Relaxed structures: In2GaAlN4

In In2GaAlN4, every Ga atom was replaced by B or Sc. Each began in the structure of In2GaAlN4, and the atoms and the lattice relaxed within its symmetry.

In2BAlN4 (Cm), unstable to distortion according to a learned potential, relaxed in PBE (ABINIT):
{"group": "Cm", "cell": {"a": 11.745, "b": 3.257, "c": 5.645, "beta": 117.87}, "sites": [["Al", "2a", 0.2408, 0, 0.5718], ["B", "2a", 0.4939, 0, 0.1313], ["In", "2a", 0.2654, 0.5, 0.0994], ["In", "2a", 0.4997, 0.5, 0.675], ["N", "2a", 0.0525, 0, 0.3469], ["N", "2a", 0.0586, 0.5, 0.9542], ["N", "2a", 0.2966, 0.5, 0.4987], ["N", "2a", 0.3423, 0, 0.9726]]}

ScIn2AlN4 (Cm), held on the lattice of In2GaAlN4, relaxed in PBE (ABINIT):
{"group": "Cm", "cell": {"a": 12.369, "b": 3.363, "c": 5.87, "beta": 117.7}, "sites": [["Al", "2a", 0.2479, 0, 0.9093], ["In", "2a", 0.253, 0.5, 0.4288], ["In", "2a", 0.492, 0.5, 0.3269], ["N", "2a", 0.0603, 0.5, 0.2205], ["N", "2a", 0.0747, 0, 0.7394], ["N", "2a", 0.2939, 0.5, 0.1024], ["N", "2a", 0.3184, 0, 0.683], ["Sc", "2a", 0.0099, 0.5, 0.8398]]}
